Tetragonal Cu2NiSn from first principles

Cu2NiSn was built from Ag2NiSn (P21/m; itself made from Ag3Sn by substitution) by replacing Ag by Cu.

Method
The DFT code relaxed the cell in PBEsol, with the DFT code's soft PAW datasets, plane waves to 420 eV, Gaussian smearing of 0.1 eV. A copy was also relaxed with the machine-learned potential PET-OMat-S and r2SCAN.

Computing times, on virtual CPUs of a shared AMD EPYC server
Method | k-points | One run
PBEsol | 9×9×5 | 32 s on 1 CPU
r2SCAN | 9×9×5 | 32 s on 1 CPU
PET-OMat-S | n/a | under 1 s on 1 CPU
One run is the wall time to compute the 8-atom cell from scratch, at fixed geometry with those k-points, plus any analysis of its bands, orbitals and charges, which differs between methods.

The properties listed below are for a state with no moment on Ni. The density of states is a broadened average over interpolated bands, and can be 20% or more from the value at the Fermi level itself.

Structure
The crystal is tetragonal (P4/nmm). Its primitive cell in extended XYZ format, in Å:
8
Lattice="3.868 0 0.0003 0 3.868 0 -0.0006 0 7.1127" pbc="T T T"
Ni 0.967 2.901 0
Ni 2.901 0.967 0
Cu 0.967 0.967 5.366
Cu 2.901 2.901 1.747
Cu 0.967 2.901 3.556
Cu 2.901 0.967 3.557
Sn 2.901 2.901 5.426
Sn 0.967 0.967 1.687

Properties
Property | PBEsol | PET-OMat-S | r2SCAN
Formation energy (eV/atom) | −0.074 | −0.051 | −0.013
Volume per atom (Å³) | 13.30 | 13.88 | 13.48
Bulk modulus (GPa) | 150 | 127 | 145
Density of states at E_F (states/eV per atom) | 0.45 | n/a | 0.43
Shear modulus (GPa) | 41 | 33 | 42
Debye temperature from elasticity (K) | 295 | 265 | 297
Highest phonon at Γ (cm⁻¹) | 233 | 218 | 229

It has no band gap in PBEsol. The hybrid HSE06 in a DFT program has no result, as it relaxes the crystal to another structure. The hybrid HSE12 in a DFT program has no result, as its relaxation didn't settle in 14 steps.

Experiment
A sample of this composition has been made, with a cell that fits Fm-3m (Schmetterer et al., 2014).

Stability
At 0 K, PBEsol finds no imaginary vibration at the zone centre.